Crystal record: RbCaAuS2 (Cmme)

This crystal was derived from RbMgAuTe2 (Cmme) by replacing Te by S, then replacing Mg by Ca.

Our DFT code relaxed the cell in HSE06, with our DFT code's soft PAW datasets, plane waves to 420 eV, Gaussian smearing of 0.02 eV. A copy was also relaxed with r2SCAN (our DFT code) and r2SCAN+SOC (our DFT code).

Computing times, on virtual CPUs of a shared AMD EPYC server
Method | k-points | One run
HSE06 (our DFT code) | 5×5×5 | 58 s on 6 CPUs
r2SCAN (our DFT code) | 5×5×5 | 71 s on 1 CPU
r2SCAN+SOC (our DFT code) | 5×5×5 | 74 s on 2 CPUs
MVS (VASP) | 5×5×5 | not given
RS-DDH (VASP) | 3×3×3 | not given
HSE06+BSE (VASP) | 5×5×5 | not given
One run is the wall time to compute the 10-atom cell from scratch, at fixed geometry with those k-points, plus any analysis of its bands, orbitals and charges, which differs between methods. One run of RS-DDH (VASP) leaves out the run for its permittivity. The time of a method with +BSE in its name includes its semilocal bands and screening, but not the run whose gap it borrows.

A machine-learned potential finds that this structure, once disturbed, distorts and gains at least 14 meV per atom. The formation energy's elemental references include the S8 molecule.

Band gap (eV): HSE06 gives 3.26, r2SCAN gives 2.61, r2SCAN+SOC gives 2.39
Formation energy (eV/atom): HSE06 gives −1.322, r2SCAN gives −1.418, r2SCAN+SOC gives −1.414
Volume per atom (Å³): HSE06 gives 30.68, r2SCAN gives 29.79, r2SCAN+SOC gives 29.75
Harmonic-mean electron mass (m_e): r2SCAN gives 0.626, r2SCAN+SOC gives 0.622
Harmonic-mean hole mass (m_e): r2SCAN gives 1.33, r2SCAN+SOC gives 1.42
Highest TO phonon at Γ (cm⁻¹): HSE06 gives 348, r2SCAN gives 348

In HSE06 the gap is indirect. Excitons were added by the Bethe-Salpeter equation (HSE06+BSE, in VASP), on r2SCAN bands moved rigidly to the gap of HSE06. In tests, such excitons' binding energies lay 10 to 90% above those of published calculations. The ions are held still. In a polar crystal their screening weakens the real binding, at times severalfold if it is well under 1 eV. The equation's k-mesh and limited bands can put its refractive index 5% off, or 10% near the absorption edge. HSE06's gap is often 1 to 3 eV too narrow in a wide-gap crystal, and about 1 eV in a thin film, which puts the excitons too low by as much, and an index up to 15% too high. In HSE06+BSE, the lowest direct exciton's binding energy is 0.79 eV, the lowest bright exciton's energy is 2.98 eV and the mean refractive index at 589 nm is 2.31. The binding energy counts from the smallest direct gap, and that exciton is dark or weak.

At 0 K, HSE06 finds it unstable, with imaginary vibration at the zone centre (down to 33i cm⁻¹).

The crystal is orthorhombic (Cmme). Its primitive cell in extended XYZ format, in Å:
10
Lattice="3.7264 -7.5051 0 3.7264 7.5051 0 0 0 5.4859" pbc="T T T"
Ca 1.863 0 0
Ca 5.59 0 0
Rb 3.726 -3.753 1.572
Rb 3.726 3.753 3.914
S 3.726 -5.814 4.326
S 3.726 5.814 1.159
S 3.726 -1.691 4.326
S 3.726 1.691 1.159
Au 0 0 2.743
Au 3.726 0 2.743

Rb has 4 S at 3.42 to 3.44 Å.